Relaxed structures: TiCo2NiSi5

In TiCo2NiSi5, one Ti atom in 4 was replaced by Zr or W. All runs used one cell of 36 atoms, in which the atoms and the lattice relaxed.

TiCo2NiSi5 (Imm2), relaxed in r2SCAN:
{"group": "Imm2", "cell": {"a": 3.788, "b": 11.525, "c": 5.464}, "sites": [["Co", "4d", 0, 0.1688, 0.9968], ["Ni", "2b", 0, 0.5, 0.0123], ["Si", "2a", 0, 0, 0.7592], ["Si", "4d", 0, 0.3302, 0.249], ["Si", "4d", 0, 0.3305, 0.7451], ["Ti", "2a", 0, 0, 0.2467]]}

Zr substituting for Ti in TiCo2NiSi5 (Imm2), 1 in 4, relaxed in PBEsol:
{"group": "Fmm2", "cell": {"a": 7.597, "b": 23.101, "c": 10.975}, "sites": [["Co", "8c", 0, 0.0849, 0.4979], ["Co", "8c", 0, 0.0868, 0.9959], ["Co", "16e", 0.25, 0.1662, 0.2484], ["Ni", "8c", 0, 0.2496, 0.5056], ["Ni", "8d", 0.245, 0, 0.7601], ["Si", "4a", 0, 0, 0.3837], ["Si", "4a", 0, 0, 0.8785], ["Si", "8b", 0.25, 0.25, 0.1293], ["Si", "8c", 0, 0.1656, 0.6247], ["Si", "8c", 0, 0.1657, 0.1247], ["Si", "8c", 0, 0.1658, 0.3717], ["Si", "8c", 0, 0.1668, 0.8712], ["Si", "16e", 0.2453, 0.0863, 0.622], ["Si", "16e", 0.2498, 0.0857, 0.3744], ["Ti", "4a", 0, 0, 0.6241], ["Ti", "8b", 0.25, 0.25, 0.3735], ["Zr", "4a", 0, 0, 0.1256]]}

Zr substituting for Ti in TiCo2NiSi5 (Imm2), 1 in 4, relaxed in r2SCAN:
{"group": "Fmm2", "cell": {"a": 7.607, "b": 23.143, "c": 11.009}, "sites": [["Co", "8c", 0, 0.085, 0.498], ["Co", "8c", 0, 0.087, 0.996], ["Co", "16e", 0.25, 0.1662, 0.2483], ["Ni", "8c", 0, 0.2496, 0.5058], ["Ni", "8d", 0.2449, 0, 0.7609], ["Si", "4a", 0, 0, 0.3842], ["Si", "4a", 0, 0, 0.8789], ["Si", "8b", 0.25, 0.25, 0.1293], ["Si", "8c", 0, 0.1654, 0.3714], ["Si", "8c", 0, 0.1656, 0.6246], ["Si", "8c", 0, 0.1658, 0.1245], ["Si", "8c", 0, 0.1664, 0.8709], ["Si", "16e", 0.2453, 0.0868, 0.6216], ["Si", "16e", 0.2498, 0.0857, 0.3744], ["Ti", "4a", 0, 0, 0.6244], ["Ti", "8b", 0.25, 0.25, 0.3734], ["Zr", "4a", 0, 0, 0.126]]}

W substituting for Ti in TiCo2NiSi5 (Imm2), 1 in 4, relaxed in PBEsol:
{"group": "Fmm2", "cell": {"a": 7.55, "b": 23.057, "c": 10.902}, "sites": [["Co", "8c", 0, 0.0833, 0.001], ["Co", "8c", 0, 0.0841, 0.4994], ["Co", "16e", 0.2499, 0.1656, 0.7469], ["Ni", "8c", 0, 0.2499, 0.0033], ["Ni", "8d", 0.2499, 0, 0.7574], ["Si", "4a", 0, 0, 0.3806], ["Si", "4a", 0, 0, 0.8806], ["Si", "8b", 0.25, 0.25, 0.1276], ["Si", "8c", 0, 0.1651, 0.8734], ["Si", "8c", 0, 0.1654, 0.3729], ["Si", "8c", 0, 0.1661, 0.1234], ["Si", "8c", 0, 0.1662, 0.6232], ["Si", "16e", 0.2493, 0.0863, 0.8746], ["Si", "16e", 0.2494, 0.0843, 0.624], ["Ti", "4a", 0, 0, 0.6253], ["Ti", "8b", 0.25, 0.25, 0.371], ["W", "4a", 0, 0, 0.1263]]}

W substituting for Ti in TiCo2NiSi5 (Imm2), 1 in 4, relaxed in r2SCAN:
{"group": "Fmm2", "cell": {"a": 7.558, "b": 23.09, "c": 10.928}, "sites": [["Co", "8c", 0, 0.0831, 0.0011], ["Co", "8c", 0, 0.0842, 0.4993], ["Co", "16e", 0.2499, 0.1656, 0.7471], ["Ni", "8c", 0, 0.2499, 0.0039], ["Ni", "8d", 0.2496, 0, 0.2571], ["Si", "4a", 0, 0, 0.3806], ["Si", "4a", 0, 0, 0.8802], ["Si", "8b", 0.25, 0.25, 0.128], ["Si", "8c", 0, 0.1647, 0.8734], ["Si", "8c", 0, 0.165, 0.3729], ["Si", "8c", 0, 0.1661, 0.1234], ["Si", "8c", 0, 0.1662, 0.6232], ["Si", "16e", 0.2493, 0.0862, 0.8743], ["Si", "16e", 0.2494, 0.0847, 0.6238], ["Ti", "4a", 0, 0, 0.6252], ["Ti", "8b", 0.25, 0.25, 0.3713], ["W", "4a", 0, 0, 0.126]]}
